La2NiO4 (Cmce)

The starting structure is Crystallography Open Database 1006131.

Method
VASP relaxed the atoms and the lattice in PBE+U, with PBE PAW potentials (O, Ni_pv, La), a 520 eV cutoff, Gaussian smearing of 0.05 eV, U = 6.2 eV on Ni d and 5×5×4 k-points along the computed cell's own vectors. r2SCAN was run once at that geometry, with no U, from the same starting spins. The spins are collinear and spin–orbit coupling is left out, so no moment has an orbital part. An atom's moment is the part within a sphere round it, so the atoms' moments needn't add up to the cell's. In a test, such moments on V to Ni lay typically 0.2 to 0.4 μB from measured ordered moments. In a test, a search of spin orders like the one below ended with antiparallel spins for three in four known antiferromagnets, and with parallel ones for seven in eight ferromagnets.

Computing times, on virtual CPUs of a shared Intel Xeon server
Method | k-points | Work | Runs | Total CPU time
PBE+U (VASP) | 5×5×4 | 1 cell of 14 atoms, relaxed | 7 | 6.7 h
r2SCAN (VASP) | 5×5×4 | 1 cell of 14 atoms, fixed geometry | 1 | 84 min
A total includes any relaxation, mostly from another method's geometry, and further runs for band edges, spin states, other properties or references, whose cells and meshes can differ.

The PBE+U formation energy is against the pure elements, each relaxed by the same method but with no U on Ni. It includes the fitted corrections of Wang et al. (2021) that the Materials Project uses: −0.687 eV for each O and −2.541 eV for each Ni. In a test on known compounds, such values lay typically 0.05 eV per atom from measured enthalpies, and over 0.18 in one case of ten. It doesn't show whether the crystal is stable against other compounds.

Structure
The crystal is orthorhombic (Cmce). Its 14-atom cell in fractional coordinates:
a, b, c = 6.802, 6.802, 5.679 Å; α, β, γ = 90°, 90°, 132.23°
O 0.2332 0.2668 0.25
O 0.2668 0.2332 0.75
O 0.7668 0.7332 0.75
O 0.7332 0.7668 0.25
O 0.1793 0.8207 0.0638
O 0.6793 0.3207 0.4362
O 0.8207 0.1793 0.9362
O 0.3207 0.6793 0.5638
Ni 0 0 0
Ni 0.5 0.5 0.5
La 0.3629 0.6371 0.9852
La 0.8629 0.1371 0.5148
La 0.6371 0.3629 0.0148
La 0.1371 0.8629 0.4852

Spin moments in μB, in the same order of atoms:
PBE+U: 0.00 0.00 0.00 0.00 0.03 −0.03 0.03 −0.03 1.72 −1.72 0.00 0.00 0.00 0.00
r2SCAN: 0.00 0.00 0.00 0.00 0.05 −0.05 0.05 −0.05 1.56 −1.56 0.01 −0.01 0.01 −0.01

Results
Net spin moment of the 14-atom cell: PBE+U gives 0.00 μB, r2SCAN gives 0.00 μB
Formation energy: PBE+U gives −3.080 eV/atom
Volume: PBE+U gives 13.90 Å³ per atom

In PBE+U the state given has antiparallel spins that cancel, and a gap at the computed k-points. Its spins started with sizes of 3 μB on Ni. The crystal was first relaxed from a start with parallel spins, and two other patterns of signs were then tried at that geometry. The lower lay 74 meV per atom of Ni below the first state, so it was relaxed in its turn and is the one given. The first had parallel spins, with a net moment of 4.00 μB for this cell. An order that wasn't tried may lie lower. The relaxation kept the symmetry of the atoms and their starting spins. Any distortions of under 0.02 Å were then averaged out.

Experiment
The measured lattice constant a is 5.4419 Å (Rodriguez-Carvajal et al., 1991; the middle of 3 reports), while PBE+U gives 5.508 Å. The measured lattice constant b is 12.4896 Å (Rodriguez-Carvajal et al., 1991; the middle of 3 reports), while PBE+U gives 12.439 Å. The measured lattice constant c is 5.5277 Å (Medarde and Rodríguez-Carvajal, 1997; the middle of 3 reports), while PBE+U gives 5.679 Å.